Relaxed structures: MgPd4Zn2Ga

Hydrostatic pressure was applied to MgPd4Zn2Ga. The atoms and the lattice relaxed at each pressure.

MgPd4Zn2Ga (Cmmm), relaxed in PBEsol (VASP):
{"group": "Cmmm", "cell": {"a": 5.751, "b": 17.326, "c": 6.85}, "sites": [["Ga", "2a", 0, 0, 0], ["Ga", "4j", 0, 0.1635, 0.5], ["Mg", "2c", 0, 0.5, 0.5], ["Mg", "4i", 0, 0.3305, 0], ["Pd", "8m", 0.25, 0.25, 0.2693], ["Pd", "16r", 0.2436, 0.0833, 0.2451], ["Zn", "2b", 0, 0.5, 0], ["Zn", "2d", 0, 0, 0.5], ["Zn", "4i", 0, 0.1718, 0], ["Zn", "4j", 0, 0.3391, 0.5]]}

MgPd4Zn2Ga (Cmmm), at 4 GPa, relaxed in r2SCAN (VASP):
{"group": "Cmmm", "cell": {"a": 5.75, "b": 17.316, "c": 6.789}, "sites": [["Ga", "2a", 0, 0, 0], ["Ga", "4j", 0, 0.1639, 0.5], ["Mg", "2c", 0, 0.5, 0.5], ["Mg", "4i", 0, 0.3309, 0], ["Pd", "8m", 0.25, 0.25, 0.2669], ["Pd", "16r", 0.2442, "1/12", 0.2455], ["Zn", "2b", 0, 0.5, 0], ["Zn", "2d", 0, 0, 0.5], ["Zn", "4i", 0, 0.1715, 0], ["Zn", "4j", 0, 0.3387, 0.5]]}

MgPd4Zn2Ga (Cmmm), at 4 GPa, relaxed in PBEsol (VASP):
{"group": "Cmmm", "cell": {"a": 5.705, "b": 17.187, "c": 6.789}, "sites": [["Ga", "2b", 0, 0.5, 0], ["Ga", "4j", 0, 0.3365, 0.5], ["Mg", "2d", 0, 0, 0.5], ["Mg", "4i", 0, 0.1695, 0], ["Pd", "8m", 0.25, 0.25, 0.2684], ["Pd", "16r", 0.2441, 0.4167, 0.245], ["Zn", "2a", 0, 0, 0], ["Zn", "2c", 0, 0.5, 0.5], ["Zn", "4i", 0, 0.3282, 0], ["Zn", "4j", 0, 0.161, 0.5]]}

MgPd4Zn2Ga (Cmmm), at 8 GPa, relaxed in r2SCAN (VASP):
{"group": "Cmmm", "cell": {"a": 5.709, "b": 17.189, "c": 6.734}, "sites": [["Ga", "2a", 0, 0, 0], ["Ga", "4j", 0, 0.1639, 0.5], ["Mg", "2c", 0, 0.5, 0.5], ["Mg", "4i", 0, 0.3309, 0], ["Pd", "8m", 0.25, 0.25, 0.2661], ["Pd", "16r", 0.2446, 0.0833, 0.2455], ["Zn", "2b", 0, 0.5, 0], ["Zn", "2d", 0, 0, 0.5], ["Zn", "4i", 0, 0.1715, 0], ["Zn", "4j", 0, 0.3386, 0.5]]}

MgPd4Zn2Ga (Cmmm), at 8 GPa, relaxed in PBEsol (VASP):
{"group": "Cmmm", "cell": {"a": 5.665, "b": 17.065, "c": 6.735}, "sites": [["Ga", "2a", 0, 0, 0], ["Ga", "4j", 0, 0.1635, 0.5], ["Mg", "2c", 0, 0.5, 0.5], ["Mg", "4i", 0, 0.3305, 0], ["Pd", "8m", 0.25, 0.25, 0.2676], ["Pd", "16r", 0.2445, 0.0833, 0.245], ["Zn", "2b", 0, 0.5, 0], ["Zn", "2d", 0, 0, 0.5], ["Zn", "4i", 0, 0.1717, 0], ["Zn", "4j", 0, 0.3389, 0.5]]}

MgPd4Zn2Ga (Cmmm), at 16 GPa, relaxed in r2SCAN (VASP):
{"group": "Cmmm", "cell": {"a": 5.64, "b": 16.978, "c": 6.636}, "sites": [["Ga", "2a", 0, 0, 0], ["Ga", "4j", 0, 0.1639, 0.5], ["Mg", "2c", 0, 0.5, 0.5], ["Mg", "4i", 0, 0.3309, 0], ["Pd", "8m", 0.25, 0.25, 0.2646], ["Pd", "16r", 0.2453, 0.0834, 0.2455], ["Zn", "2b", 0, 0.5, 0], ["Zn", "2d", 0, 0, 0.5], ["Zn", "4i", 0, 0.1714, 0], ["Zn", "4j", 0, 0.3383, 0.5]]}

MgPd4Zn2Ga (Cmmm), at 16 GPa, relaxed in PBEsol (VASP):
{"group": "Cmmm", "cell": {"a": 5.597, "b": 16.855, "c": 6.643}, "sites": [["Ga", "2a", 0, 0, 0], ["Ga", "4j", 0, 0.1635, 0.5], ["Mg", "2c", 0, 0.5, 0.5], ["Mg", "4i", 0, 0.3306, 0], ["Pd", "8m", 0.25, 0.25, 0.2661], ["Pd", "16r", 0.2452, 0.0834, 0.245], ["Zn", "2b", 0, 0.5, 0], ["Zn", "2d", 0, 0, 0.5], ["Zn", "4i", 0, 0.1716, 0], ["Zn", "4j", 0, 0.3387, 0.5]]}
